Crystal record: SrTe2O6 (R3)

SrTe2O6 was derived from SrS2O6 (R3) by replacing S by Te.

HSE06+D3: hybrid DFT (VASP), gave the structure
r2SCAN+D3(BJ): meta-GGA DFT (our DFT code), relaxed for itself
MACE-MPA-0+D3(BJ): machine-learned potential, relaxed for itself

Computing times, on virtual CPUs of a shared AMD EPYC server
Method | k-points | One run
HSE06+D3 (VASP) | 3×3×3 | not given
r2SCAN+D3(BJ) (our DFT code) | 5×5×5 | 32 s on 1 CPU
HSE06+BSE (VASP) | 5×5×5 | not given
MACE-MPA-0+D3(BJ) | n/a | under 1 s on 1 CPU
One run is the wall time to compute the 9-atom cell from scratch, at fixed geometry with those k-points, plus any analysis of its bands, orbitals and charges, which differs between methods. Semilocal runs correct the energies, forces and stresses of HSE06+D3 (VASP) for a coarse k-mesh, and a single run's time leaves them out. The time of a method with +BSE in its name includes its semilocal bands and screening, but not the run whose gap it borrows.

An atom moved by 1.2 Å as the cell relaxed, so its bonds may not be those that it was built with. The cell's proportions changed by 25% as it relaxed. Spin-orbit coupling is left out of the properties listed below, though the crystal holds Te. HSE06+D3 (VASP): In tests on layered crystals, this functional mostly had a layer's own lattice within 1%, but put the layers 2 to 3% too far apart. The HSE06+D3 k-mesh is coarse, which can put its gap about 0.05 eV off.

The crystal is trigonal (R3). Its primitive cell in extended XYZ format, in Å:
9
Lattice="2.9795 1.7202 4.411 -2.9795 1.7202 4.411 0 -3.4405 4.411" pbc="T T T"
O -1.356 -1.894 7.353
O -0.963 2.121 7.353
O 2.319 -0.227 7.353
O 0.594 -1.289 9.441
O -1.413 0.13 9.441
O 0.819 1.158 9.441
Te 0 0 10.874
Te 0 0 8.071
Sr 0 0 1.231

Band gap (eV): HSE06+D3 gives 4.64, r2SCAN+D3(BJ) gives 3.73
Formation energy (eV/atom): r2SCAN+D3(BJ) gives −1.575, MACE-MPA-0+D3(BJ) gives −1.684
Volume per atom (Å³): HSE06+D3 gives 15.07, r2SCAN+D3(BJ) gives 14.86, MACE-MPA-0+D3(BJ) gives 15.12
Bulk modulus (GPa): MACE-MPA-0+D3(BJ) gives 52
Harmonic-mean electron mass (m_e): r2SCAN+D3(BJ) gives 1.516

In HSE06+D3 the gap is indirect. rVV10 in our DFT code disagrees on the harmonic-mean electron mass, giving 2.504 m_e. Excitons were added by the Bethe-Salpeter equation (HSE06+BSE, in VASP), on r2SCAN bands moved rigidly to the gap of HSE06+D3. In tests, such excitons' binding energies lay 10 to 90% above those of published calculations. The ions are held still. In a polar crystal their screening weakens the real binding, at times severalfold if it is well under 1 eV. The equation's k-mesh and limited bands can put its refractive index 5% off, or 10% near the absorption edge. HSE06's gap is often 1 to 3 eV too narrow in a wide-gap crystal, and about 1 eV in a thin film, which puts the excitons too low by as much, and an index up to 15% too high. In HSE06+BSE, the lowest direct exciton's binding energy is 1.20 eV, the lowest bright exciton's energy is 3.79 eV and the mean refractive index at 589 nm is 2.12. The binding energy counts from the smallest direct gap, and that exciton is dark or weak.

At 0 K, HSE06+D3 finds no imaginary vibration at the zone centre, though MACE-MPA-0+D3(BJ) finds a vibration that is very soft or unstable.